Ca4Ir2Co2AlGa (C2)

Ca4Ir2Co2AlGa was modelled from Ca2IrRhGa (Imm2) by replacing 50% of the Ga by Al in an ordered pattern, then replacing Rh by Co.

How was it computed?
We optimised the atoms and lattice with plane-wave PBEsol in our DFT code, keeping the symmetry. We then ran the hybrid HSE06 (our DFT code) on the result. For comparison we relaxed it with the machine-learned potential MACE-MPA-0.

Computing times, on virtual CPUs of a shared AMD EPYC server
Method | k-points | One run
PBEsol (our DFT code) | 7×7×7 | 2.7 min on 2 CPUs
r2SCAN (VASP) | 7×7×7 | not given
HISS (our DFT code) | 7×7×7 | 3.6 min on 16 CPUs
HSE06 (our DFT code) | 7×7×7 | 3.1 min on 16 CPUs
MACE-MPA-0 | n/a | under 1 s on 1 CPU
PBEsol+DMFT (w2dynamics) | 8×8×8 | not given
One run is the wall time to compute the 10-atom cell from scratch, at fixed geometry with those k-points, plus any analysis of its bands, orbitals and charges, which differs between methods. DMFT's k-points and times are for primitive cells, which can have fewer atoms, and one run covers its bands and all the iterations of its loop.

HSE06 tends to make a metal's bands too wide and its moments too large, so a GGA is often nearer to measurement. The density of states is a broadened average over interpolated bands, and can be 20% or more from the value at the Fermi level itself. Bulk Ca4Ir2Co2AlGa was computed with parallel spins. At its relaxed geometry under PBEsol, the lower of two antiparallel starts ends within 15 meV per magnetic atom, so the true order is left open.

Where are the atoms?
The crystal is monoclinic (C2). Its primitive cell in POSCAR format:
Ca4Ir2Co2AlGa
1.0
-2.035 -4.5133 -2.635
-2.035 -4.5133 2.635
-6.1039 4.5128 -2.635
Ca Al Ga Co Ir
4 1 1 2 2
Direct
0.3029 0.6479 0.3492
0.3008 0.1497 0.8504
0.7014 0.8479 0.1508
0.7007 0.3488 0.6496
0.0018 0.7482 0.75
0.0093 0.2407 0.25
0.2658 0.7334 0.9996
0.2663 0.2345 0.5004
0.7259 0.2734 0.9997
0.7264 0.7744 0.5003

What is known of its stability?
At 0 K, MACE-MPA-0 finds no imaginary vibration in a supercell of 80 atoms.

What does the calculation predict?
Formation energy (eV/atom): PBEsol gives −0.324, MACE-MPA-0 gives −0.387
Spin moment per atom (μB): PBEsol gives 0.16, HSE06 gives 0.33
Volume per atom (Å³): PBEsol gives 19.36, MACE-MPA-0 gives 20.15
Bulk modulus (GPa): MACE-MPA-0 gives 71
Density of states at E_F (states/eV per atom): PBEsol gives 0.63, HSE06 gives 0.34

It has no band gap in PBEsol. It has none in HISS or HSE06 either. Dynamical mean-field theory (PBEsol+DMFT in w2dynamics; U = 7.3 eV and J = 0.88 eV on Co d) describes the paramagnet at 600 K. Such results depend on U and J. The paramagnet is a Fermi liquid. It has a mass enhancement of 1.8 and no large unscreened d moment.